Trigonal Hf4CrC5 from first principles

Hf4CrC5 was built from Zr4CrC5 (R-3m; itself made from Ti4CrC5 by substitution) by replacing Zr by Hf. The last PBEsol run on this cell left a force of 0.16 eV/Å and a stress of 1.9 GPa, so it isn't at rest in the electronic state that this run found.

How was it computed?
PBEsol: plane-wave DFT (VASP), gave the structure
PET-OMat-S: machine-learned potential, relaxed for itself
r2SCAN+rVV10: meta-GGA DFT (VASP), at the PBEsol geometry
PBE: all-electron DFT (FLEUR), at the PBEsol geometry

Computing times, on virtual CPUs of a shared server
Method | k-points | One run
PBEsol (VASP) | 11×11×11 | not given
PBE (FLEUR) | 11×11×11 | 22 min on 8 CPUs
r2SCAN+rVV10 (VASP) | 11×11×11 | not given
PET-OMat-S | n/a | under 1 s on 1 CPU
One run is the wall time to compute the 10-atom cell from scratch, at fixed geometry with those k-points, plus any analysis of its bands, orbitals and charges, which differs between methods.

The density of states is a broadened average over interpolated bands, and can be 20% or more from the value at the Fermi level itself. The formation energy's elemental references include diamond-cubic C. The spins were started parallel, and another order may lie lower.

What does the calculation predict?
Formation energy (eV/atom): PBEsol gives −0.746, PET-OMat-S gives −0.720
Spin moment per atom (μB): PBEsol gives 0.03, r2SCAN+rVV10 gives 0.02, PBE gives 0.15
Volume per atom (Å³): PBEsol gives 11.42, PET-OMat-S gives 11.72
Bulk modulus (GPa): PET-OMat-S gives 232
Density of states at E_F (states/eV per atom): PBEsol gives 0.34, r2SCAN+rVV10 gives 0.27, PBE gives 0.34

It has no band gap in PBEsol.

What is known of its stability?
At 0 K, PET-OMat-S finds it unstable, with imaginary vibration in a supercell of 40 atoms (down to 123i cm⁻¹).

Where are the atoms?
The crystal is trigonal, R-3m (No. 166, hexagonal axes), with a = 3.205 Å, c = 38.490 Å. Its sites are C 6c (0, 0, 0.0969), 3b (0, 0, 1/2), 6c (0, 0, 0.3058); Cr 3a (0, 0, 0); Hf 6c (0, 0, 0.3955), 6c (0, 0, 0.2015).